Relaxed structures: Nb2CrMnP2

Films of Nb2CrMnP2 with (100) faces were cut to different thicknesses. Each has the bulk's composition, and bare surfaces. Indices refer to the conventional cell of the ordered crystal (Pmn21). The in-plane lattice was held at the bulk's, and all atoms relaxed.

The (100) surface of Nb2CrMnP2 (Pmn21), 3.5 Å film, spin-polarized, relaxed in PBEsol (VASP):
12
Lattice="6.1834 0 0 0 7.2208 0 0 0 14.7505" pbc="T T F"
P 0.044 4.585 6.245
P 3.173 6.281 6.253
Cr 2.357 4.087 6.722
Nb 1.847 1.185 6.784
Nb 4.92 2.392 6.772
Mn 5.453 6.743 6.806
Mn 0.73 3.133 7.945
Cr 3.826 0.476 8.029
Nb 4.337 4.796 7.967
Nb 1.263 6.002 7.979
P 6.139 0.975 8.506
P 3.01 2.67 8.498

The (100) surface of Nb2CrMnP2 (Pmn21), 5.3 Å film, spin-polarized, relaxed in PBEsol (VASP):
18
Lattice="6.1834 0 0 0 7.2208 0 0 0 16.5011" pbc="T T F"
Cr 2.337 3.988 6.392
P 0.05 4.553 6.438
P 3.143 6.243 6.424
Mn 5.417 6.808 6.565
Nb 1.887 1.226 6.685
Nb 4.923 2.376 6.686
Cr 3.732 0.5 8.251
P 0 0.918 8.251
P 3.015 2.81 8.251
Mn 0.675 3.19 8.251
Nb 4.453 4.911 8.251
Nb 1.355 5.884 8.251
Nb 1.887 1.226 9.816
Nb 4.923 2.376 9.815
Mn 5.417 6.808 9.936
Cr 2.337 3.988 10.109
P 0.05 4.553 10.063
P 3.143 6.243 10.077

The (100) surface of Nb2CrMnP2 (Pmn21), 7.0 Å film, spin-polarized, relaxed in PBEsol (VASP):
24
Lattice="6.1834 0 0 0 7.2208 0 0 0 18.2516" pbc="T T F"
Cr 2.339 3.969 6.411
P 3.116 6.236 6.396
P 0.064 4.496 6.494
Mn 5.439 6.766 6.497
Nb 1.802 1.23 6.726
Nb 4.825 2.363 6.719
Cr 3.755 0.532 8.125
Nb 4.41 4.879 8.221
P 6.106 0.939 8.272
P 2.942 2.787 8.319
Mn 0.692 3.182 8.312
Nb 1.347 5.947 8.263
P 3.241 6.397 9.933
Mn 5.492 6.792 9.939
Nb 1.773 1.268 10.031
Nb 4.837 2.336 9.989
P 0.077 4.549 9.98
Cr 2.428 4.142 10.127
Nb 4.381 4.84 11.525
Nb 1.358 5.974 11.532
Cr 3.844 0.358 11.841
P 6.119 0.886 11.757
Mn 0.745 3.155 11.754
P 3.067 2.626 11.856
